Relaxed structures: Rh2Sb

In Rh2Sb, every Rh atom was replaced by Cu, Ag or Au. Each began in the structure of Rh2Sb, and the atoms and the lattice relaxed within its symmetry.

Rh2Sb (Fm-3m), relaxed in BEEF-vdW (VASP):
{"group": "Fm-3m", "cell": {"a": 6.07}, "sites": [["Rh", "8c", 0.25, 0.25, 0.25], ["Sb", "4a", 0, 0, 0]]}

Rh2Sb (Fm-3m), relaxed in r2SCAN+D3(BJ)-ATM (our DFT code):
{"group": "Fm-3m", "cell": {"a": 5.977}, "sites": [["Rh", "8c", 0.25, 0.25, 0.25], ["Sb", "4a", 0, 0, 0]]}

Rh2Sb (Fm-3m), relaxed in AM05 (SIESTA):
{"group": "Fm-3m", "cell": {"a": 6.012}, "sites": [["Rh", "8c", 0.25, 0.25, 0.25], ["Sb", "4a", 0, 0, 0]]}

Cu2Sb (Fm-3m), unstable to distortion according to a learned potential, relaxed in BEEF-vdW (VASP):
{"group": "Fm-3m", "cell": {"a": 6.138}, "sites": [["Cu", "8c", 0.25, 0.25, 0.25], ["Sb", "4a", 0, 0, 0]]}

Cu2Sb (Fm-3m), unstable to distortion according to a learned potential, relaxed in r2SCAN+D3(BJ)-ATM (our DFT code):
{"group": "Fm-3m", "cell": {"a": 5.988}, "sites": [["Cu", "8c", 0.25, 0.25, 0.25], ["Sb", "4a", 0, 0, 0]]}

Cu2Sb (Fm-3m), unstable to distortion according to a learned potential, relaxed in AM05 (SIESTA):
{"group": "Fm-3m", "cell": {"a": 6.02}, "sites": [["Cu", "8c", 0.25, 0.25, 0.25], ["Sb", "4a", 0, 0, 0]]}

Ag2Sb (Fm-3m), unstable to distortion according to a learned potential, relaxed in BEEF-vdW (VASP):
{"group": "Fm-3m", "cell": {"a": 6.671}, "sites": [["Ag", "8c", 0.25, 0.25, 0.25], ["Sb", "4a", 0, 0, 0]]}

Ag2Sb (Fm-3m), unstable to distortion according to a learned potential, relaxed in r2SCAN+D3(BJ)-ATM (our DFT code):
{"group": "Fm-3m", "cell": {"a": 6.501}, "sites": [["Ag", "8c", 0.25, 0.25, 0.25], ["Sb", "4a", 0, 0, 0]]}

Ag2Sb (Fm-3m), unstable to distortion according to a learned potential, relaxed in AM05 (SIESTA):
{"group": "Fm-3m", "cell": {"a": 6.499}, "sites": [["Ag", "8c", 0.25, 0.25, 0.25], ["Sb", "4a", 0, 0, 0]]}

Au2Sb (Fm-3m), unstable to distortion according to a learned potential, relaxed in BEEF-vdW (VASP):
{"group": "Fm-3m", "cell": {"a": 6.656}, "sites": [["Au", "8c", 0.25, 0.25, 0.25], ["Sb", "4a", 0, 0, 0]]}

Au2Sb (Fm-3m), unstable to distortion according to a learned potential, relaxed in r2SCAN+D3(BJ)-ATM (our DFT code):
{"group": "Fm-3m", "cell": {"a": 6.488}, "sites": [["Au", "8c", 0.25, 0.25, 0.25], ["Sb", "4a", 0, 0, 0]]}

Au2Sb (Fm-3m), unstable to distortion according to a learned potential, relaxed in AM05 (SIESTA):
{"group": "Fm-3m", "cell": {"a": 6.491}, "sites": [["Au", "8c", 0.25, 0.25, 0.25], ["Sb", "4a", 0, 0, 0]]}

Cu2Sb (Fm-3m), held on the lattice of Rh2Sb, relaxed in r2SCAN (our DFT code):
{"group": "Fm-3m", "cell": {"a": 5.994}, "sites": [["Cu", "8c", 0.25, 0.25, 0.25], ["Sb", "4a", 0, 0, 0]]}

Cu2Sb (Fm-3m), held on the lattice of Rh2Sb, relaxed in PBEsol (our DFT code):
{"group": "Fm-3m", "cell": {"a": 5.965}, "sites": [["Cu", "8c", 0.25, 0.25, 0.25], ["Sb", "4a", 0, 0, 0]]}

Cu2Sb (Fm-3m), held on the lattice of Rh2Sb, relaxed in BEEF-vdW (VASP):
{"group": "Fm-3m", "cell": {"a": 6.07}, "sites": [["Cu", "8c", 0.25, 0.25, 0.25], ["Sb", "4a", 0, 0, 0]]}

Cu2Sb (Fm-3m), held on the lattice of Rh2Sb, relaxed in r2SCAN+D3(BJ)-ATM (our DFT code):
{"group": "Fm-3m", "cell": {"a": 5.977}, "sites": [["Cu", "8c", 0.25, 0.25, 0.25], ["Sb", "4a", 0, 0, 0]]}

Cu2Sb (Fm-3m), held on the lattice of Rh2Sb, relaxed in HSE06 (our DFT code):
{"group": "Fm-3m", "cell": {"a": 5.958}, "sites": [["Cu", "8c", 0.25, 0.25, 0.25], ["Sb", "4a", 0, 0, 0]]}

Cu2Sb (Fm-3m), held on the lattice of Rh2Sb, relaxed in AM05 (SIESTA):
{"group": "Fm-3m", "cell": {"a": 6.012}, "sites": [["Cu", "8c", 0.25, 0.25, 0.25], ["Sb", "4a", 0, 0, 0]]}
